Relaxed structures: InHg3O2

In InHg3O2, every In atom was replaced by Na or Tl. Each began in the structure of InHg3O2, and the atoms and the lattice relaxed within its symmetry.

InHg3O2 (Pmma), unstable to distortion according to a learned potential, relaxed in PBE (VASP):
{"group": "Pmma", "cell": {"a": 7.152, "b": 6.342, "c": 6.113}, "sites": [["Hg", "2d", 0, 0.5, 0.5], ["Hg", "4k", 0.25, 0.208, 0.92], ["In", "2c", 0, 0, 0.5], ["O", "2e", 0.25, 0, 0.3238], ["O", "2f", 0.25, 0.5, 0.0673]]}

NaHg3O2 (Pmma), held on the lattice of InHg3O2, relaxed in PBE (VASP):
{"group": "Pmma", "cell": {"a": 7.152, "b": 6.342, "c": 6.113}, "sites": [["Hg", "2d", 0, 0.5, 0.5], ["Hg", "4k", 0.25, 0.208, 0.9678], ["Na", "2c", 0, 0, 0.5], ["O", "2e", 0.25, 0, 0.2854], ["O", "2f", 0.25, 0.5, 0.1173]]}
